Relaxed structures: Sr3MgIn2

Films of Sr3MgIn2 with (110) faces were cut to different thicknesses. Each has the bulk's composition, and bare surfaces. The in-plane lattice was held at the bulk's, and all atoms relaxed.

Sr3MgIn2 (P4/mmm), relaxed in r2SCAN:
{"group": "P4/mmm", "cell": {"a": 4.128, "c": 12.155}, "sites": [["In", "2h", 0.5, 0.5, 0.1628], ["Mg", "1d", 0.5, 0.5, 0.5], ["Sr", "1a", 0, 0, 0], ["Sr", "2g", 0, 0, 0.3229]]}

Sr3MgIn2 (P4/mmm), relaxed in PBEsol:
{"group": "P4/mmm", "cell": {"a": 4.06, "c": 12.035}, "sites": [["In", "2h", 0.5, 0.5, 0.1619], ["Mg", "1d", 0.5, 0.5, 0.5], ["Sr", "1a", 0, 0, 0], ["Sr", "2g", 0, 0, 0.3225]]}

The (110) surface of Sr3MgIn2 (P4/mmm), 5.7 Å film, relaxed in r2SCAN:
12
Lattice="12.1733 0 0 0 5.8335 0 0 0 15.8708" pbc="T T F"
Sr 3.974 2.917 6.163
Sr 8.199 2.917 6.163
Sr 0 2.917 6.426
In 2.208 0 6.777
In 9.965 0 6.777
Mg 6.087 0 7.019
Mg 6.087 2.917 8.852
In 2.208 2.917 9.094
In 9.965 2.917 9.094
Sr 0 0 9.445
Sr 3.974 0 9.708
Sr 8.199 0 9.708

The (110) surface of Sr3MgIn2 (P4/mmm), 5.7 Å film, relaxed in PBEsol (doubtful: this method may have relaxed the cell to another structure than the given one):
12
Lattice="12.0342 0 0 0 5.7423 0 0 0 15.8708" pbc="T T F"
Sr 0 2.871 6.008
Sr 3.819 2.871 6.397
Sr 8.216 2.871 6.397
In 1.712 0 6.841
In 10.322 0 6.841
Mg 6.017 0 6.919
In 1.712 2.871 9.03
Mg 6.017 2.871 8.952
In 10.322 2.871 9.03
Sr 3.819 0 9.474
Sr 8.216 0 9.474
Sr 0 0 9.863

The (110) surface of Sr3MgIn2 (P4/mmm), 8.6 Å film, relaxed in r2SCAN:
18
Lattice="12.1733 0 0 0 5.8335 0 0 0 18.7417" pbc="T T F"
Sr 0 2.917 6.448
Sr 3.892 2.917 6.424
Sr 8.282 2.917 6.424
In 1.876 0 6.499
In 10.297 0 6.499
Mg 6.087 0 6.729
Sr 0 0 9.371
Sr 3.866 0 9.371
Sr 8.307 0 9.371
In 1.988 2.917 9.371
Mg 6.087 2.917 9.371
In 10.186 2.917 9.371
Mg 6.087 0 12.013
In 1.876 0 12.242
In 10.297 0 12.242
Sr 0 2.917 12.294
Sr 3.892 2.917 12.318
Sr 8.282 2.917 12.318

The (110) surface of Sr3MgIn2 (P4/mmm), 8.6 Å film, relaxed in PBEsol:
18
Lattice="12.0342 0 0 0 5.7423 0 0 0 18.7417" pbc="T T F"
Sr 0 2.871 6.467
Sr 3.853 2.871 6.473
Sr 8.182 2.871 6.473
In 1.867 0 6.57
In 10.167 0 6.57
Mg 6.017 0 6.752
Sr 0 0 9.371
Sr 3.836 0 9.371
Sr 8.198 0 9.371
In 1.942 2.871 9.371
Mg 6.017 2.871 9.371
In 10.092 2.871 9.371
Mg 6.017 0 11.99
In 1.867 0 12.172
In 10.167 0 12.172
Sr 0 2.871 12.274
Sr 3.853 2.871 12.269
Sr 8.182 2.871 12.269

The (110) surface of Sr3MgIn2 (P4/mmm), 11.5 Å film, relaxed in r2SCAN:
24
Lattice="12.1733 0 0 0 5.8335 0 0 0 21.6125" pbc="T T F"
Sr 0 2.917 6.325
Sr 3.941 2.917 6.298
Sr 8.232 2.917 6.298
In 1.961 0 6.639
In 10.212 0 6.639
Mg 6.087 0 6.814
In 2.023 2.917 9.118
Mg 6.087 2.917 9.062
In 10.151 2.917 9.118
Sr 0 0 9.514
Sr 3.933 0 9.489
Sr 8.24 0 9.489
Sr 0 2.917 12.098
Sr 3.933 2.917 12.124
Sr 8.24 2.917 12.124
In 2.023 0 12.494
In 10.151 0 12.494
Mg 6.087 0 12.55
Mg 6.087 2.917 14.799
In 1.961 2.917 14.973
In 10.212 2.917 14.973
Sr 0 0 15.288
Sr 3.941 0 15.314
Sr 8.232 0 15.314

The (110) surface of Sr3MgIn2 (P4/mmm), 11.5 Å film, relaxed in PBEsol:
24
Lattice="12.0342 0 0 0 5.7423 0 0 0 21.6125" pbc="T T F"
Sr 0 2.871 6.314
Sr 3.893 2.871 6.372
Sr 8.141 2.871 6.372
In 1.907 0 6.712
In 10.127 0 6.712
Mg 6.017 0 6.876
In 1.955 2.871 9.121
Mg 6.017 2.871 9.13
In 10.079 2.871 9.121
Sr 0 0 9.549
Sr 3.87 0 9.51
Sr 8.164 0 9.51
Sr 0 2.871 12.064
Sr 3.87 2.871 12.103
Sr 8.164 2.871 12.103
In 1.955 0 12.492
Mg 6.017 0 12.483
In 10.079 0 12.492
Mg 6.017 2.871 14.736
In 1.907 2.871 14.9
In 10.127 2.871 14.9
Sr 3.893 0 15.241
Sr 8.141 0 15.241
Sr 0 0 15.299
